Relaxed structures: BeZn2STeSe

In BeZn2STeSe, every Be atom was replaced by Mg or Cd. Each began in the structure of BeZn2STeSe, and the atoms and the lattice relaxed within its symmetry.

MgZn2STeSe (C2), relaxed in PBEsol:
{"group": "C2", "cell": {"a": 5.794, "b": 17.332, "c": 5.795, "beta": 90.55}, "sites": [["Mg", "4c", 0.2389, 0.4281, 0.7319], ["S", "2a", 0, 0.5038, 0], ["S", "2b", 0, 0.0076, 0.5], ["Se", "2a", 0, 0.1613, 0], ["Se", "2b", 0, 0.33, 0.5], ["Te", "2a", 0, 0.832, 0], ["Te", "2b", 0, 0.661, 0.5], ["Zn", "4c", 0.2292, 0.247, 0.249], ["Zn", "4c", 0.2424, 0.077, 0.765]]}

CdZn2STeSe (C2), relaxed in PBEsol:
{"group": "C2", "cell": {"a": 5.82, "b": 17.575, "c": 5.822, "beta": 90.66}, "sites": [["Cd", "4c", 0.243, 0.927, 0.2338], ["S", "2a", 0, 0.5121, 0], ["S", "2b", 0, 0.0078, 0.5], ["Se", "2a", 0, 0.8267, 0], ["Se", "2b", 0, 0.6613, 0.5], ["Te", "2a", 0, 0.1613, 0], ["Te", "2b", 0, 0.3285, 0.5], ["Zn", "4c", 0.228, 0.7455, 0.7496], ["Zn", "4c", 0.2433, 0.5788, 0.265]]}
